Relaxed structures: FePt

The amount of Zn in FePt was varied, by putting it in place of one Fe atom in cells of 32, 16 and 8 atoms. In each cell the atoms and the lattice relaxed.

FePt (P4/mmm), spin-polarized, relaxed in rSCAN (VASP):
{"group": "P4/mmm", "cell": {"a": 2.735, "c": 3.714}, "sites": [["Fe", "1a", 0, 0, 0], ["Pt", "1d", 0.5, 0.5, 0.5]]}

FePt (P4/mmm), spin-polarized, relaxed in HSE06 (our DFT code):
{"group": "P4/mmm", "cell": {"a": 2.744, "c": 3.766}, "sites": [["Fe", "1a", 0, 0, 0], ["Pt", "1d", 0.5, 0.5, 0.5]]}

Zn substituting for Fe in FePt (P4/mmm), 6.25% Zn, spin-polarized, relaxed in r2SCAN (our DFT code):
{"group": "I4/mmm", "cell": {"a": 7.753, "c": 14.85}, "sites": [["Fe", "2b", 0, 0, 0.5], ["Fe", "4c", 0, 0.5, 0], ["Fe", "4d", 0, 0.5, 0.25], ["Fe", "4e", 0, 0, 0.2487], ["Fe", "8f", 0.25, 0.25, 0.25], ["Fe", "8h", 0.2446, 0.2446, 0.5], ["Pt", "16n", 0, 0.2495, 0.3739], ["Pt", "16n", 0, 0.2508, 0.1238], ["Zn", "2a", 0, 0, 0]]}

Zn substituting for Fe in FePt (P4/mmm), 6.25% Zn, spin-polarized, relaxed in PBEsol (our DFT code):
{"group": "I4/mmm", "cell": {"a": 7.634, "c": 14.8}, "sites": [["Fe", "2b", 0, 0, 0.5], ["Fe", "4c", 0, 0.5, 0], ["Fe", "4d", 0, 0.5, 0.25], ["Fe", "4e", 0, 0, 0.2489], ["Fe", "8f", 0.25, 0.25, 0.25], ["Fe", "8h", 0.2442, 0.2442, 0.5], ["Pt", "16n", 0, 0.2493, 0.3742], ["Pt", "16n", 0, 0.2514, 0.1248], ["Zn", "2a", 0, 0, 0]]}

Zn substituting for Fe in FePt (P4/mmm), 12.5% Zn, spin-polarized, relaxed in r2SCAN (our DFT code):
{"group": "I4/mmm", "cell": {"a": 7.795, "c": 7.353}, "sites": [["Fe", "2b", 0, 0, 0.5], ["Fe", "4c", 0, 0.5, 0], ["Fe", "8h", 0.2423, 0.2423, 0.5], ["Pt", "16n", 0, 0.2504, 0.2453], ["Zn", "2a", 0, 0, 0]]}

Zn substituting for Fe in FePt (P4/mmm), 12.5% Zn, spin-polarized, relaxed in PBEsol (our DFT code):
{"group": "I4/mmm", "cell": {"a": 7.676, "c": 7.339}, "sites": [["Fe", "2b", 0, 0, 0.5], ["Fe", "4c", 0, 0.5, 0], ["Fe", "8h", 0.2425, 0.2425, 0.5], ["Pt", "16n", 0, 0.2508, 0.2477], ["Zn", "2a", 0, 0, 0]]}

Zn substituting for Fe in FePt (P4/mmm), 25% Zn, spin-polarized, relaxed in r2SCAN (our DFT code):
{"group": "I4/mmm", "cell": {"a": 5.566, "c": 7.256}, "sites": [["Fe", "2b", 0, 0, 0.5], ["Fe", "4c", 0, 0.5, 0], ["Pt", "8f", 0.25, 0.25, 0.25], ["Zn", "2a", 0, 0, 0]]}

Zn substituting for Fe in FePt (P4/mmm), 25% Zn, spin-polarized, relaxed in PBEsol (our DFT code):
{"group": "I4/mmm", "cell": {"a": 5.477, "c": 7.278}, "sites": [["Fe", "2b", 0, 0, 0.5], ["Fe", "4c", 0, 0.5, 0], ["Pt", "8f", 0.25, 0.25, 0.25], ["Zn", "2a", 0, 0, 0]]}

Zn substituting for Fe in FePt (P4/mmm), 25% Zn, spin-polarized, relaxed in rSCAN (VASP):
{"group": "I4/mmm", "cell": {"a": 5.568, "c": 7.24}, "sites": [["Fe", "2b", 0, 0, 0.5], ["Fe", "4c", 0, 0.5, 0], ["Pt", "8f", 0.25, 0.25, 0.25], ["Zn", "2a", 0, 0, 0]]}

Zn substituting for Fe in FePt (P4/mmm), 25% Zn, spin-polarized, relaxed in HSE06 (our DFT code):
{"group": "I4/mmm", "cell": {"a": 5.609, "c": 7.256}, "sites": [["Fe", "2b", 0, 0, 0.5], ["Fe", "4c", 0, 0.5, 0], ["Pt", "8f", 0.25, 0.25, 0.25], ["Zn", "2a", 0, 0, 0]]}

Zn substituting for Fe in FePt (P4/mmm), 25% Zn, spin-polarized, relaxed in LDA (SIESTA):
{"group": "I4/mmm", "cell": {"a": 5.424, "c": 7.211}, "sites": [["Fe", "2b", 0, 0, 0.5], ["Fe", "4c", 0, 0.5, 0], ["Pt", "8f", 0.25, 0.25, 0.25], ["Zn", "2a", 0, 0, 0]]}
